Relaxed structures: BeAg2SiC2

In BeAg2SiC2, every Ag atom was replaced by Cu or Au. Each began in the structure of BeAg2SiC2, and the atoms and the lattice relaxed within its symmetry.

BeAg2SiC2 (P-6m2), unstable to distortion according to a learned potential, relaxed in r2SCAN+rVV10 (VASP):
{"group": "P-6m2", "cell": {"a": 3.085, "c": 9.264}, "sites": [["Ag", "2h", "1/3", "2/3", 0.296], ["Be", "1b", 0, 0, 0.5], ["C", "1a", 0, 0, 0], ["C", "1f", "2/3", "1/3", 0.5], ["Si", "1e", "2/3", "1/3", 0]]}

BeAu2SiC2 (P-6m2), unstable to distortion according to a learned potential, relaxed in r2SCAN+rVV10 (VASP):
{"group": "P-6m2", "cell": {"a": 3.039, "c": 10.058}, "sites": [["Au", "2h", "1/3", "2/3", 0.2976], ["Be", "1b", 0, 0, 0.5], ["C", "1a", 0, 0, 0], ["C", "1f", "2/3", "1/3", 0.5], ["Si", "1e", "2/3", "1/3", 0]]}

BeAu2SiC2 (P-6m2), held on the lattice of BeAg2SiC2, relaxed in rev-vdW-DF2 (VASP):
{"group": "P-6m2", "cell": {"a": 3.095, "c": 9.268}, "sites": [["Au", "2h", "1/3", "2/3", 0.285], ["Be", "1b", 0, 0, 0.5], ["C", "1a", 0, 0, 0], ["C", "1f", "2/3", "1/3", 0.5], ["Si", "1e", "2/3", "1/3", 0]]}
